Computed properties of BaSrZn6In (P3m1)

This crystal was derived from Sr2Zn6In (P-3m1) by replacing 50% of the Sr by Ba in an ordered pattern.

The geometry is from r2SCAN (our DFT code, 500 eV cutoff) under symmetry constraints. Values from the hybrid HSE06 (our DFT code), PBEsol (our DFT code) and the machine-learned potential SevenNet-l3i5 follow a separate relaxation.

Computing times, on virtual CPUs of a shared AMD EPYC server
Method | k-points | One run
r2SCAN (our DFT code) | 6×6×5 | 74 s on 1 CPU
r2SCAN (GPAW) | 6×6×5 | not given
PBEsol (our DFT code) | 6×6×5 | 41 s on 1 CPU
SCAN+rVV10 (VASP) | 6×6×5 | not given
r2SCAN+SOC (our DFT code) | 6×6×5 | 62 s on 2 CPUs
HSE06 (our DFT code) | 6×6×5 | 61 s on 6 CPUs
SevenNet-l3i5 | n/a | under 1 s on 1 CPU
One run is the wall time to compute the 9-atom cell from scratch, at fixed geometry with those k-points, plus any analysis of its bands, orbitals and charges, which differs between methods.

A machine-learned potential finds that this structure, once disturbed, distorts and gains at least 18 meV per atom. HSE06 tends to make a metal's bands too wide and its moments too large, so a GGA is often nearer to measurement. The density of states is a broadened average over interpolated bands, and can be 20% or more from the value at the Fermi level itself.

Property | r2SCAN | HSE06 | PBEsol | SevenNet-l3i5
Formation energy (eV/atom) | −0.218 | −0.199 | −0.194 | −0.223
Volume per atom (Å³) | 22.08 | 22.92 | 21.27 | 23.15
Bulk modulus (GPa) | n/a | n/a | 48 | 37
Density of states within 0.4 eV of E_F (states/eV per atom) | 0.45 | 0.42 | 0.48 | n/a
Shear modulus (GPa) | n/a | n/a | 15 | 9
Debye temperature from elasticity (K) | n/a | n/a | 183 | 144

It has no band gap in r2SCAN. It has none in HSE06 either.

At 0 K, PBEsol finds no imaginary vibration at the zone centre, though SevenNet-l3i5 finds a vibration that is very soft or unstable.

Trigonal, P3m1 (No. 156), with a = 6.066 Å, c = 6.236 Å
Zn 3d (0.1837, 0.3673, 0.643), 3d (0.3626, 0.1813, 0.363)
Ba 1b (1/3, 2/3, 0.146)
Sr 1c (2/3, 1/3, 0.845)
In 1a (0, 0, 0.991)